Mg6Ho14Rh3Co (Cm)

The starting structure is that of Mg3Ho7Rh2 (Cm), with the Rh on one of its sites replaced by Co.

Method
VASP relaxed the atoms and the lattice in PBE, with PBE PAW potentials (Mg, Co, Rh_pv, Ho_3), a 520 eV cutoff, Gaussian smearing of 0.1 eV and 4×4×4 k-points along the computed cell's own vectors. The spins are collinear and spin–orbit coupling is left out, so no moment has an orbital part. An atom's moment is the part within a sphere round it, so the atoms' moments needn't add up to the cell's.

Computing times, on virtual CPUs of a shared server
Method | k-points | Work | Runs | Total CPU time
PBE (VASP) | 4×4×4 | 1 cell of 24 atoms, relaxed | 2 | 4.8 h
A total includes any relaxation, mostly from another method's geometry, and further runs for band edges, spin states, other properties or references, whose cells and meshes can differ.

The 4f electrons of Ho are frozen in the core, as in Ho³⁺, so no computed moment includes theirs. By Hund's rules the free ion has 10 μB, from spin and orbit together, and a crystal's field can lower that. The PBE formation energy is against the pure elements, each relaxed by the same method, and has no fitted corrections. In a test on known compounds, such values lay typically 0.05 eV per atom from measured enthalpies, and over 0.18 in one case of ten. It doesn't show whether the crystal is stable against other compounds.

Results
Net spin moment of the 24-atom cell, without the 4f electrons of Ho: PBE gives 0.01 μB
Formation energy: PBE gives −0.327 eV/atom
Volume: PBE gives 25.86 Å³ per atom

In PBE the state given has no atom with a moment of 0.1 μB or more, and no gap or one of under 0.1 eV. Its spins started with sizes of 2.5 μB on Co. The crystal was relaxed from a start with parallel spins. No antiparallel start was tried, and one might keep its moments. The relaxation kept the symmetry of the atoms and their starting spins. Any distortions of under 0.02 Å were then averaged out.

Structure
The crystal is monoclinic, Cm (No. 8), with a = 16.551 Å, b = 9.601 Å, c = 9.555 Å, β = 125.2°. These and the sites are of the conventional cell, and the computed one has 24 atoms.

Element | Site | Position | Spin moment in PBE, without the 4f electrons of Ho (μB)
Mg | 2a | 0.4209, 0, 0.5794 | 0.00
Mg | 4b | 0.0810, 0.3395, 0.5837 | 0.00
Mg | 2a | 0.4148, 0, 0.2531 | 0.00
Mg | 4b | 0.2521, 0.1862, 0.9331 | 0.00
Co | 2a | 0.8631, 0, 0.1474 | 0.00
Rh | 4b | 0.1380, 0.2828, 0.1430 | 0.00
Rh | 2a | 0.8616, 0, 0.5808 | 0.00
Ho | 2a | 0.6531, 0, 0.3487 | 0.00
Ho | 4b | 0.3454, 0.3111, 0.3373 | 0.00
Ho | 2a | 0.6603, 0, 0.9660 | 0.00
Ho | 2a | 0.4355, 0, 0.9399 | 0.00
Ho | 4b | 0.2491, 0.1867, 0.5607 | 0.00
Ho | 2a | 0.0668, 0, 0.5696 | 0.00
Ho | 2a | 0.8111, 0, 0.8168 | 0.00
Ho | 4b | 0.4960, 0.3128, 0.1893 | 0.00
Ho | 2a | 0.1894, 0, 0.1836 | 0.00
Ho | 4b | 0.0001, 0.1919, 0.8101 | 0.00